Relaxed structures: CdZn3O4

One point defect at a time was put into CdZn3O4: O vacancy (site 1 of 4); Cd vacancy; Zn-on-Cd antisite. The perfect cell has 32 atoms. Its lattice was held, and the atoms relaxed.

A neutral O vacancy (site 1 of 4) in CdZn3O4 (P3m1), 32-atom cell, relaxed in PBE (Quantum ESPRESSO):
{"group": "P3m1", "cell": {"a": 6.699, "c": 11.031}, "sites": [["Cd", "1b", "1/3", "2/3", 0.0001], ["Cd", "3d", 0.3307, 0.1653, 0.0097], ["O", "1a", 0, 0, 0.9154], ["O", "1b", "1/3", "2/3", 0.205], ["O", "1b", "1/3", "2/3", 0.6826], ["O", "3d", 0.0002, 0.5001, 0.4447], ["O", "3d", 0.3265, 0.1633, 0.2134], ["O", "3d", 0.3311, 0.1655, 0.6761], ["O", "3d", 0.5028, 0.0056, 0.9157], ["Zn", "1a", 0, 0, 0.2924], ["Zn", "1a", 0, 0, 0.7371], ["Zn", "1b", "1/3", "2/3", 0.5019], ["Zn", "3d", 0.0017, 0.5009, 0.2628], ["Zn", "3d", 0.3249, 0.1625, 0.4955], ["Zn", "3d", 0.501, 0.002, 0.7363]]}

A neutral Cd vacancy in CdZn3O4 (P3m1), 32-atom cell, spin-polarized, relaxed in PBE (Quantum ESPRESSO):
{"group": "P3m1", "cell": {"a": 6.699, "c": 11.031}, "sites": [["Cd", "3d", 0.0011, 0.5005, 0.005], ["O", "1a", 0, 0, 0.2287], ["O", "1a", 0, 0, 0.6781], ["O", "1c", "2/3", "1/3", 0.4449], ["O", "1c", "2/3", "1/3", 0.9168], ["O", "3d", 0.0006, 0.5003, 0.2078], ["O", "3d", 0.1681, 0.3363, 0.9149], ["O", "3d", 0.1683, 0.3367, 0.4462], ["O", "3d", 0.5001, 0.0001, 0.6819], ["Zn", "1a", 0, 0, 0.4949], ["Zn", "1c", "2/3", "1/3", 0.2629], ["Zn", "1c", "2/3", "1/3", 0.738], ["Zn", "3d", 0.0006, 0.5003, 0.5007], ["Zn", "3d", 0.1648, 0.3296, 0.7394], ["Zn", "3d", 0.1648, 0.3296, 0.2616]]}

A neutral Zn-on-Cd antisite in CdZn3O4 (P3m1), 32-atom cell, relaxed in PBE (Quantum ESPRESSO):
{"group": "P3m1", "cell": {"a": 6.699, "c": 11.031}, "sites": [["Cd", "3d", 0, 0.5, 0.0058], ["O", "1a", 0, 0, 0.188], ["O", "1a", 0, 0, 0.6828], ["O", "1c", "2/3", "1/3", 0.4478], ["O", "1c", "2/3", "1/3", 0.9158], ["O", "3d", 0.0033, 0.5016, 0.684], ["O", "3d", 0.156, 0.312, 0.9246], ["O", "3d", 0.1658, 0.3315, 0.4423], ["O", "3d", 0.5005, 0.001, 0.2086], ["Zn", "1a", 0, 0, 0.5016], ["Zn", "1a", 0, 0, 0.9972], ["Zn", "1c", "2/3", "1/3", 0.2659], ["Zn", "1c", "2/3", "1/3", 0.737], ["Zn", "3d", 0.0026, 0.5013, 0.5012], ["Zn", "3d", 0.1639, 0.3278, 0.2595], ["Zn", "3d", 0.1654, 0.3308, 0.7428]]}
